Relaxed structures: Sc5FeAg4

In Sc5FeAg4, every Sc atom was replaced by Y, Lu or Hf. Each began in the structure of Sc5FeAg4, and the atoms and the lattice relaxed within its symmetry.

Sc5FeAg4 (P4/mmm), relaxed in PBEsol:
{"group": "P4/mmm", "cell": {"a": 3.231, "c": 17.501}, "sites": [["Ag", "2h", 0.5, 0.5, 0.1028], ["Ag", "2h", 0.5, 0.5, 0.311], ["Fe", "1d", 0.5, 0.5, 0.5], ["Sc", "1a", 0, 0, 0], ["Sc", "2g", 0, 0, 0.2077], ["Sc", "2g", 0, 0, 0.4167]]}

Sc5FeAg4 (P4/mmm), relaxed in HSE06:
{"group": "P4/mmm", "cell": {"a": 3.291, "c": 17.629}, "sites": [["Ag", "2h", 0.5, 0.5, 0.1017], ["Ag", "2h", 0.5, 0.5, 0.3125], ["Fe", "1d", 0.5, 0.5, 0.5], ["Sc", "1a", 0, 0, 0], ["Sc", "2g", 0, 0, 0.2076], ["Sc", "2g", 0, 0, 0.4173]]}

Y5FeAg4 (P4/mmm), spin-polarized, relaxed in HSE06 (doubtful):
{"group": "P4/mmm", "cell": {"a": 3.642, "c": 18.095}, "sites": [["Ag", "2h", 0.5, 0.5, 0.0993], ["Ag", "2h", 0.5, 0.5, 0.3055], ["Fe", "1d", 0.5, 0.5, 0.5], ["Y", "1a", 0, 0, 0], ["Y", "2g", 0, 0, 0.2015], ["Y", "2g", 0, 0, 0.4053]]}

Lu5FeAg4 (P4/mmm), spin-polarized, relaxed in HSE06 (doubtful):
{"group": "P4/mmm", "cell": {"a": 3.573, "c": 17.713}, "sites": [["Ag", "2h", 0.5, 0.5, 0.1], ["Ag", "2h", 0.5, 0.5, 0.306], ["Fe", "1d", 0.5, 0.5, 0.5], ["Lu", "1a", 0, 0, 0], ["Lu", "2g", 0, 0, 0.202], ["Lu", "2g", 0, 0, 0.4062]]}

Lu5FeAg4 (P4/mmm), held on the lattice of Sc5FeAg4, relaxed in PBEsol:
{"group": "P4/mmm", "cell": {"a": 3.231, "c": 17.501}, "sites": [["Ag", "2h", 0.5, 0.5, 0.1028], ["Ag", "2h", 0.5, 0.5, 0.3104], ["Fe", "1d", 0.5, 0.5, 0.5], ["Lu", "1a", 0, 0, 0], ["Lu", "2g", 0, 0, 0.2069], ["Lu", "2g", 0, 0, 0.4143]]}

Lu5FeAg4 (P4/mmm), held on the lattice of Sc5FeAg4, relaxed in HSE06:
{"group": "P4/mmm", "cell": {"a": 3.291, "c": 17.629}, "sites": [["Ag", "2h", 0.5, 0.5, 0.1018], ["Ag", "2h", 0.5, 0.5, 0.3119], ["Fe", "1d", 0.5, 0.5, 0.5], ["Lu", "1a", 0, 0, 0], ["Lu", "2g", 0, 0, 0.2069], ["Lu", "2g", 0, 0, 0.4145]]}
